Computed properties of Y6CSe3S2 (C2/m)

The starting structure is a calculated one from the Alexandria database (agm004599529).

How was it computed?
Structure relaxed by r2SCAN in the program VASP. Relaxed separately: PBEsol (GPAW) and the machine-learned potential PET-MAD-S 1.6.

Computing times, on virtual CPUs of a shared Intel Xeon server
Method | k-points | One run
r2SCAN (VASP) | 6×6×5 | not given
r2SCAN (GPAW) | 6×6×5 | 6.7 min on 8 CPUs
PBEsol (GPAW) | 6×6×5 | 3.3 min on 6 CPUs
OFR2 (VASP) | 6×6×5 | not given
SCAN+rVV10 (VASP) | 6×6×5 | not given
PET-MAD-S 1.6 | n/a | under 1 s on 1 CPU
One run is the wall time to compute the 12-atom cell from scratch, at fixed geometry with those k-points, plus any analysis of its bands, orbitals and charges, which differs between methods.

The formation energy's elemental references include diamond-cubic C and the S8 molecule. The density of states is a broadened average over interpolated bands, and can be 20% or more from the value at the Fermi level itself.

What does the calculation predict?
Property | Method and value
Formation energy (eV/atom) | r2SCAN gives −1.977, PBEsol gives −1.810, PET-MAD-S 1.6 gives −1.974
Volume per atom (Å³) | r2SCAN gives 21.83, PBEsol gives 20.96, PET-MAD-S 1.6 gives 21.84
Bulk modulus (GPa) | PET-MAD-S 1.6 gives 80
Density of states within 0.4 eV of E_F (states/eV per atom) | r2SCAN gives 0.34, PBEsol gives 0.34

It has no band gap in r2SCAN, and the states at the Fermi level are mainly Y d.

What is known of its stability?
At 0 K, PET-MAD-S 1.6 finds no imaginary vibration at the zone centre.

Where are the atoms?
The crystal is monoclinic (C2/m). Its primitive cell in fractional coordinates:
a, b, c = 6.788, 6.788, 6.937 Å; α, β, γ = 99.38°, 99.38°, 119.92°
C 0 0 0
S 0.6659 0.3341 0
S 0.3341 0.6659 0
Se 0.5 0.5 0.5
Se 0.8275 0.1725 0.5
Se 0.1725 0.8275 0.5
Y 0.2336 0.2336 0.7812
Y 0.7664 0.7664 0.2188
Y 0.0714 0.3791 0.2154
Y 0.9286 0.6209 0.7846
Y 0.6209 0.9286 0.7846
Y 0.3791 0.0714 0.2154